Relaxed structures: Mg3Cd3Se5Te

In Mg3Cd3Se5Te, one Se atom in 20 (site 5 of 5) was replaced by P, As or I. All runs used one cell of 48 atoms, in which the atoms and the lattice relaxed.

Mg3Cd3Se5Te (P3m1), relaxed in r2SCAN+D4:
{"group": "P3m1", "cell": {"a": 4.316, "c": 21.02}, "sites": [["Cd", "1b", "1/3", "2/3", 0.4958], ["Cd", "1b", "1/3", "2/3", 0.8212], ["Cd", "1c", "2/3", "1/3", 0.0117], ["Mg", "1b", "1/3", "2/3", 0.1767], ["Mg", "1c", "2/3", "1/3", 0.3344], ["Mg", "1c", "2/3", "1/3", 0.6609], ["Se", "1b", "1/3", "2/3", 0.0543], ["Se", "1b", "1/3", "2/3", 0.3696], ["Se", "1b", "1/3", "2/3", 0.6956], ["Se", "1c", "2/3", "1/3", 0.2122], ["Se", "1c", "2/3", "1/3", 0.5384], ["Te", "1c", "2/3", "1/3", 0.8775]]}

P substituting for Se (site 5 of 5) in Mg3Cd3Se5Te (P3m1), 1 in 20, spin-polarized, relaxed in r2SCAN:
{"group": "P3m1", "cell": {"a": 8.652, "c": 21.098}, "sites": [["Cd", "1a", 0, 0, 0.9836], ["Cd", "1c", "2/3", "1/3", 0.1794], ["Cd", "1c", "2/3", "1/3", 0.5054], ["Cd", "3d", 0.0008, 0.5004, 0.9849], ["Cd", "3d", 0.1663, 0.3325, 0.5062], ["Cd", "3d", 0.1663, 0.3326, 0.1793], ["Mg", "1a", 0, 0, 0.3404], ["Mg", "1a", 0, 0, 0.6714], ["Mg", "1c", "2/3", "1/3", 0.8214], ["Mg", "3d", 0.0002, 0.5001, 0.3406], ["Mg", "3d", 0.1624, 0.3249, 0.8192], ["Mg", "3d", 0.5001, 0.0003, 0.6673], ["P", "1a", 0, 0, 0.792], ["Se", "1a", 0, 0, 0.462], ["Se", "1c", "2/3", "1/3", 0.3044], ["Se", "1c", "2/3", "1/3", 0.6307], ["Se", "1c", "2/3", "1/3", 0.9453], ["Se", "3d", 0.0005, 0.5003, 0.7885], ["Se", "3d", 0.0006, 0.5003, 0.4623], ["Se", "3d", 0.1661, 0.3323, 0.6316], ["Se", "3d", 0.1667, 0.3333, 0.3042], ["Se", "3d", 0.167, 0.334, 0.9445], ["Te", "1a", 0, 0, 0.1208], ["Te", "3d", 0.0001, 0.5, 0.1215]]}

P substituting for Se (site 5 of 5) in Mg3Cd3Se5Te (P3m1), 1 in 20, spin-polarized, relaxed in PBEsol:
{"group": "P3m1", "cell": {"a": 8.595, "c": 21.012}, "sites": [["Cd", "1a", 0, 0, 0.983], ["Cd", "1c", "2/3", "1/3", 0.1794], ["Cd", "1c", "2/3", "1/3", 0.5055], ["Cd", "3d", 0.1657, 0.3314, 0.1791], ["Cd", "3d", 0.1666, 0.3332, 0.5057], ["Cd", "3d", 0.5001, 0.0002, 0.9864], ["Mg", "1a", 0, 0, 0.3403], ["Mg", "1a", 0, 0, 0.6715], ["Mg", "1c", "2/3", "1/3", 0.8213], ["Mg", "3d", 0.0001, 0.5001, 0.3402], ["Mg", "3d", 0.001, 0.5005, 0.6666], ["Mg", "3d", 0.1614, 0.3228, 0.821], ["P", "1a", 0, 0, 0.7898], ["Se", "1a", 0, 0, 0.4621], ["Se", "1c", "2/3", "1/3", 0.3035], ["Se", "1c", "2/3", "1/3", 0.6303], ["Se", "1c", "2/3", "1/3", 0.9462], ["Se", "3d", 0.0001, 0.5, 0.4621], ["Se", "3d", 0.0012, 0.5006, 0.7888], ["Se", "3d", 0.1663, 0.3327, 0.6302], ["Se", "3d", 0.1666, 0.3332, 0.3032], ["Se", "3d", 0.1677, 0.3353, 0.9463], ["Te", "1a", 0, 0, 0.1199], ["Te", "3d", 0.0001, 0.5, 0.1218]]}

P substituting for Se (site 5 of 5) in Mg3Cd3Se5Te (P3m1), 1 in 20, spin-polarized, relaxed in r2SCAN+D4:
{"group": "P3m1", "cell": {"a": 8.62, "c": 21.018}, "sites": [["Cd", "1a", 0, 0, 0.9834], ["Cd", "1c", "2/3", "1/3", 0.1796], ["Cd", "1c", "2/3", "1/3", 0.5054], ["Cd", "3d", 0.0007, 0.5004, 0.985], ["Cd", "3d", 0.1662, 0.3325, 0.1792], ["Cd", "3d", 0.1663, 0.3325, 0.5062], ["Mg", "1a", 0, 0, 0.3402], ["Mg", "1a", 0, 0, 0.6715], ["Mg", "1c", "2/3", "1/3", 0.8213], ["Mg", "3d", 0.0002, 0.5001, 0.3405], ["Mg", "3d", 0.1625, 0.325, 0.8192], ["Mg", "3d", 0.5001, 0.0003, 0.6673], ["P", "1a", 0, 0, 0.7922], ["Se", "1a", 0, 0, 0.4619], ["Se", "1c", "2/3", "1/3", 0.3046], ["Se", "1c", "2/3", "1/3", 0.6308], ["Se", "1c", "2/3", "1/3", 0.9452], ["Se", "3d", 0.0005, 0.5003, 0.7887], ["Se", "3d", 0.0006, 0.5003, 0.4622], ["Se", "3d", 0.1661, 0.3322, 0.6317], ["Se", "3d", 0.1666, 0.3333, 0.3043], ["Se", "3d", 0.1671, 0.3341, 0.9444], ["Te", "1a", 0, 0, 0.1205], ["Te", "3d", 0.5, 0, 0.1213]]}

As substituting for Se (site 5 of 5) in Mg3Cd3Se5Te (P3m1), 1 in 20, spin-polarized, relaxed in r2SCAN:
{"group": "P3m1", "cell": {"a": 8.68, "c": 21.059}, "sites": [["As", "1a", 0, 0, 0.7935], ["Cd", "1a", 0, 0, 0.9846], ["Cd", "1c", "2/3", "1/3", 0.1789], ["Cd", "1c", "2/3", "1/3", 0.5044], ["Cd", "3d", 0.0003, 0.5002, 0.9867], ["Cd", "3d", 0.1661, 0.3321, 0.1788], ["Cd", "3d", 0.1666, 0.3331, 0.5049], ["Mg", "1a", 0, 0, 0.3397], ["Mg", "1a", 0, 0, 0.6664], ["Mg", "1c", "2/3", "1/3", 0.8227], ["Mg", "3d", 0.0001, 0.5001, 0.3396], ["Mg", "3d", 0.1671, 0.3343, 0.8207], ["Mg", "3d", 0.5005, 0.0011, 0.6666], ["Se", "1a", 0, 0, 0.4622], ["Se", "1c", "2/3", "1/3", 0.3046], ["Se", "1c", "2/3", "1/3", 0.6302], ["Se", "1c", "2/3", "1/3", 0.9461], ["Se", "3d", 0.0003, 0.5002, 0.4621], ["Se", "3d", 0.1666, 0.3331, 0.3044], ["Se", "3d", 0.1666, 0.3332, 0.6311], ["Se", "3d", 0.1673, 0.3346, 0.9454], ["Se", "3d", 0.5003, 0.0007, 0.7881], ["Te", "1a", 0, 0, 0.1212], ["Te", "3d", 0.0002, 0.5001, 0.1225]]}

As substituting for Se (site 5 of 5) in Mg3Cd3Se5Te (P3m1), 1 in 20, spin-polarized, relaxed in PBEsol:
{"group": "P3m1", "cell": {"a": 8.616, "c": 20.995}, "sites": [["As", "1a", 0, 0, 0.791], ["Cd", "1a", 0, 0, 0.9822], ["Cd", "1c", "2/3", "1/3", 0.1795], ["Cd", "1c", "2/3", "1/3", 0.5048], ["Cd", "3d", 0.1651, 0.3302, 0.1788], ["Cd", "3d", 0.1669, 0.3337, 0.5048], ["Cd", "3d", 0.5003, 0.0007, 0.9877], ["Mg", "1a", 0, 0, 0.3402], ["Mg", "1a", 0, 0, 0.6681], ["Mg", "1c", "2/3", "1/3", 0.8223], ["Mg", "3d", 0.0002, 0.5001, 0.3396], ["Mg", "3d", 0.0005, 0.5003, 0.666], ["Mg", "3d", 0.1658, 0.3316, 0.8221], ["Se", "1a", 0, 0, 0.4623], ["Se", "1c", "2/3", "1/3", 0.3038], ["Se", "1c", "2/3", "1/3", 0.6299], ["Se", "1c", "2/3", "1/3", 0.947], ["Se", "3d", 0.1664, 0.3328, 0.3033], ["Se", "3d", 0.1668, 0.3337, 0.6296], ["Se", "3d", 0.1683, 0.3366, 0.9472], ["Se", "3d", 0.5, 0.0001, 0.7884], ["Se", "3d", 0.5001, 0.0002, 0.4618], ["Te", "1a", 0, 0, 0.1196], ["Te", "3d", 0.0001, 0.5001, 0.1228]]}

As substituting for Se (site 5 of 5) in Mg3Cd3Se5Te (P3m1), 1 in 20, spin-polarized, relaxed in r2SCAN+D4:
{"group": "P3m1", "cell": {"a": 8.646, "c": 20.987}, "sites": [["As", "1a", 0, 0, 0.7935], ["Cd", "1a", 0, 0, 0.9842], ["Cd", "1c", "2/3", "1/3", 0.1792], ["Cd", "1c", "2/3", "1/3", 0.5044], ["Cd", "3d", 0.0003, 0.5001, 0.9866], ["Cd", "3d", 0.1659, 0.3319, 0.1789], ["Cd", "3d", 0.1666, 0.3331, 0.505], ["Mg", "1a", 0, 0, 0.3398], ["Mg", "1a", 0, 0, 0.667], ["Mg", "1c", "2/3", "1/3", 0.8225], ["Mg", "3d", 0.0002, 0.5001, 0.3396], ["Mg", "3d", 0.167, 0.3341, 0.8206], ["Mg", "3d", 0.5005, 0.0009, 0.6667], ["Se", "1a", 0, 0, 0.4621], ["Se", "1c", "2/3", "1/3", 0.3048], ["Se", "1c", "2/3", "1/3", 0.6303], ["Se", "1c", "2/3", "1/3", 0.946], ["Se", "3d", 0.0004, 0.5002, 0.462], ["Se", "3d", 0.1666, 0.3331, 0.3045], ["Se", "3d", 0.1666, 0.3331, 0.6312], ["Se", "3d", 0.1674, 0.3348, 0.9453], ["Se", "3d", 0.5003, 0.0006, 0.7882], ["Te", "1a", 0, 0, 0.1208], ["Te", "3d", 0.0001, 0.5001, 0.1223]]}

I substituting for Se (site 5 of 5) in Mg3Cd3Se5Te (P3m1), 1 in 20, relaxed in r2SCAN:
{"group": "P3m1", "cell": {"a": 8.742, "c": 21.166}, "sites": [["Cd", "1a", 0, 0, 0.9895], ["Cd", "1c", "2/3", "1/3", 0.1792], ["Cd", "1c", "2/3", "1/3", 0.5025], ["Cd", "3d", 0.1657, 0.3314, 0.1803], ["Cd", "3d", 0.1693, 0.3386, 0.4996], ["Cd", "3d", 0.5009, 0.0017, 0.9914], ["I", "1a", 0, 0, 0.7841], ["Mg", "1a", 0, 0, 0.3415], ["Mg", "1a", 0, 0, 0.6405], ["Mg", "1c", "2/3", "1/3", 0.8269], ["Mg", "3d", 0.1841, 0.3681, 0.8295], ["Mg", "3d", 0.5003, 0.0006, 0.3386], ["Mg", "3d", 0.5006, 0.0012, 0.6627], ["Se", "1a", 0, 0, 0.4651], ["Se", "1c", "2/3", "1/3", 0.3047], ["Se", "1c", "2/3", "1/3", 0.6303], ["Se", "1c", "2/3", "1/3", 0.9476], ["Se", "3d", 0.1661, 0.3322, 0.3059], ["Se", "3d", 0.1676, 0.3352, 0.9483], ["Se", "3d", 0.1688, 0.3376, 0.6283], ["Se", "3d", 0.5012, 0.0024, 0.4612], ["Se", "3d", 0.5012, 0.0024, 0.7862], ["Te", "1a", 0, 0, 0.1238], ["Te", "3d", 0.001, 0.5005, 0.1252]]}

I substituting for Se (site 5 of 5) in Mg3Cd3Se5Te (P3m1), 1 in 20, relaxed in PBEsol:
{"group": "P3m1", "cell": {"a": 8.709, "c": 20.935}, "sites": [["Cd", "1a", 0, 0, 0.9894], ["Cd", "1c", "2/3", "1/3", 0.1782], ["Cd", "1c", "2/3", "1/3", 0.5023], ["Cd", "3d", 0.1653, 0.3306, 0.18], ["Cd", "3d", 0.1708, 0.3416, 0.4996], ["Cd", "3d", 0.5006, 0.0011, 0.9917], ["I", "1a", 0, 0, 0.7818], ["Mg", "1a", 0, 0, 0.343], ["Mg", "1a", 0, 0, 0.6328], ["Mg", "1c", "2/3", "1/3", 0.8278], ["Mg", "3d", 0.1827, 0.3653, 0.8294], ["Mg", "3d", 0.5003, 0.0006, 0.3375], ["Mg", "3d", 0.5009, 0.0019, 0.6625], ["Se", "1a", 0, 0, 0.4687], ["Se", "1c", "2/3", "1/3", 0.3039], ["Se", "1c", "2/3", "1/3", 0.6298], ["Se", "1c", "2/3", "1/3", 0.9499], ["Se", "3d", 0.1655, 0.331, 0.3059], ["Se", "3d", 0.1674, 0.3348, 0.9499], ["Se", "3d", 0.1697, 0.3393, 0.6282], ["Se", "3d", 0.5015, 0.0029, 0.4613], ["Se", "3d", 0.5017, 0.0034, 0.7867], ["Te", "1a", 0, 0, 0.1239], ["Te", "3d", 0.0017, 0.5009, 0.1258]]}

I substituting for Se (site 5 of 5) in Mg3Cd3Se5Te (P3m1), 1 in 20, relaxed in r2SCAN+D4:
{"group": "P3m1", "cell": {"a": 8.71, "c": 21.078}, "sites": [["Cd", "1a", 0, 0, 0.9894], ["Cd", "1c", "2/3", "1/3", 0.1792], ["Cd", "1c", "2/3", "1/3", 0.5026], ["Cd", "3d", 0.1656, 0.3312, 0.1805], ["Cd", "3d", 0.1696, 0.3391, 0.4997], ["Cd", "3d", 0.5008, 0.0017, 0.9914], ["I", "1a", 0, 0, 0.7837], ["Mg", "1a", 0, 0, 0.3418], ["Mg", "1a", 0, 0, 0.6396], ["Mg", "1c", "2/3", "1/3", 0.8268], ["Mg", "3d", 0.1838, 0.3675, 0.8292], ["Mg", "3d", 0.5003, 0.0006, 0.3385], ["Mg", "3d", 0.5006, 0.0013, 0.6626], ["Se", "1a", 0, 0, 0.4656], ["Se", "1c", "2/3", "1/3", 0.3049], ["Se", "1c", "2/3", "1/3", 0.6304], ["Se", "1c", "2/3", "1/3", 0.9476], ["Se", "3d", 0.166, 0.332, 0.3063], ["Se", "3d", 0.1676, 0.3351, 0.9482], ["Se", "3d", 0.169, 0.3379, 0.6285], ["Se", "3d", 0.5013, 0.0026, 0.4611], ["Se", "3d", 0.5013, 0.0027, 0.7862], ["Te", "1a", 0, 0, 0.1236], ["Te", "3d", 0.0012, 0.5006, 0.1252]]}
